Computed properties of Ta2ZnSn (Pmmm)

This crystal was built from Ta2ZnGe (Pmmm; itself made from TiGa by substitution) by replacing Ge by Sn.

Method
The geometry is from PBE (VASP, 500 eV cutoff) under symmetry constraints. Single-point runs followed with SCAN (VASP). Values from the machine-learned potential PET-OMat-S follow a separate relaxation.

Computing times, on virtual CPUs of a shared server
Method | k-points | One run
PBE (VASP) | 13×9×6 | 78 s on 1 CPU
SCAN (VASP) | 13×9×6 | 6.3 min on 1 CPU
PET-OMat-S | n/a | under 1 s on 1 CPU
One run is the wall time to compute the 4-atom cell from scratch, at fixed geometry with those k-points, plus any analysis of its bands, orbitals and charges, which differs between methods.

A machine-learned potential finds that this structure, once disturbed, distorts and gains at least 12 meV per atom. The density of states is a broadened average over interpolated bands, and can be 20% or more from the value at the Fermi level itself. In a related crystal, the mean Fermi velocity still moved on a denser k-mesh. The Fermi velocity is from interpolated bands, which at times puts it 10 to 20% too low.

Structure
data_Ta2ZnSn
_symmetry_space_group_name_H-M 'Pmmm'
_symmetry_Int_Tables_number 47
_cell_length_a 2.914
_cell_length_b 4.321
_cell_length_c 5.774
_cell_angle_alpha 90
_cell_angle_beta 90
_cell_angle_gamma 90
loop_
_atom_site_label
_atom_site_fract_x
_atom_site_fract_y
_atom_site_fract_z
Zn1 0 0 0
Sn1 0 0 0.5
Ta1 0.5 0.5 0.2413

Properties
Formation energy (eV/atom): PBE gives 0.162, PET-OMat-S gives 0.144
Volume per atom (Å³): PBE gives 18.18, PET-OMat-S gives 18.16
Density of states at E_F (states/eV per atom): PBE gives 0.52, SCAN gives 0.47
Highest phonon at Γ (cm⁻¹): PBE gives 193, PET-OMat-S gives 196
Mean Fermi velocity (10⁵ m/s): PBE gives 4.6, SCAN gives 5.0

It has no band gap in PBE, and the states at the Fermi level are mainly Ta d.

Stability
At 0 K, PBE finds it unstable, with imaginary vibration at the zone centre (down to 44i cm⁻¹). In PBE it is unstable against its elements.